Relaxed structures: CeO

Films of CeO were cut with (001) or (110) faces. Each has the bulk's composition, and bare surfaces. The in-plane lattice was held at the bulk's, and all atoms relaxed.

CeO (Fm-3m), relaxed in r2SCAN-L (VASP):
{"group": "Fm-3m", "cell": {"a": 4.982}, "sites": [["Ce", "4a", 0, 0, 0], ["O", "4b", 0, 0, 0.5]]}

CeO (Fm-3m), relaxed in SCAN+rVV10 (VASP):
{"group": "Fm-3m", "cell": {"a": 4.936}, "sites": [["Ce", "4a", 0, 0, 0], ["O", "4b", 0, 0, 0.5]]}

The (001) surface of CeO (Fm-3m), 12.3 Å film, relaxed in r2SCAN (our DFT code):
10
Lattice="3.5132 0 0 0 3.5132 0 0 0 22.8342" pbc="T T F"
O 0 0 6.384
Ce 1.757 1.757 6.542
Ce 0 0 8.938
O 1.757 1.757 8.931
O 0 0 11.417
Ce 1.757 1.757 11.417
Ce 0 0 13.897
O 1.757 1.757 13.903
Ce 1.757 1.757 16.292
O 0 0 16.45

The (001) surface of CeO (Fm-3m), 12.3 Å film, relaxed in PBEsol (our DFT code):
10
Lattice="3.4769 0 0 0 3.4769 0 0 0 22.8342" pbc="T T F"
O 0 0 6.444
Ce 1.738 1.738 6.589
Ce 0 0 8.968
O 1.738 1.738 8.953
O 0 0 11.417
Ce 1.738 1.738 11.417
Ce 0 0 13.866
O 1.738 1.738 13.881
Ce 1.738 1.738 16.245
O 0 0 16.391

The (001) surface of CeO (Fm-3m), 12.3 Å film, relaxed in SCAN+rVV10 (VASP):
10
Lattice="3.4904 0 0 0 3.4904 0 0 0 22.8342" pbc="T T F"
O 0 0 6.413
Ce 1.745 1.745 6.564
O 1.745 1.745 8.942
Ce 0 0 8.953
O 0 0 11.417
Ce 1.745 1.745 11.417
Ce 0 0 13.881
O 1.745 1.745 13.892
Ce 1.745 1.745 16.271
O 0 0 16.421

The (110) surface of CeO (Fm-3m), 12.2 Å film, relaxed in r2SCAN (our DFT code):
14
Lattice="3.5132 0 0 0 4.9684 0 0 0 23.4308" pbc="T T F"
Ce 1.757 2.484 6.49
O 1.757 0 6.632
O 0 2.484 8.129
Ce 0 0 8.195
O 1.757 0 9.984
Ce 1.757 2.484 9.952
Ce 0 0 11.715
O 0 2.484 11.715
O 1.757 0 13.447
Ce 1.757 2.484 13.479
Ce 0 0 15.236
O 0 2.484 15.302
O 1.757 0 16.799
Ce 1.757 2.484 16.94

The (110) surface of CeO (Fm-3m), 12.2 Å film, relaxed in PBEsol (our DFT code):
14
Lattice="3.4769 0 0 0 4.9171 0 0 0 23.4308" pbc="T T F"
Ce 1.738 2.459 6.56
O 1.738 0 6.658
Ce 0 0 8.226
O 0 2.459 8.184
O 1.738 0 9.998
Ce 1.738 2.459 9.97
Ce 0 0 11.715
O 0 2.459 11.715
O 1.738 0 13.433
Ce 1.738 2.459 13.461
Ce 0 0 15.205
O 0 2.459 15.247
O 1.738 0 16.772
Ce 1.738 2.459 16.871
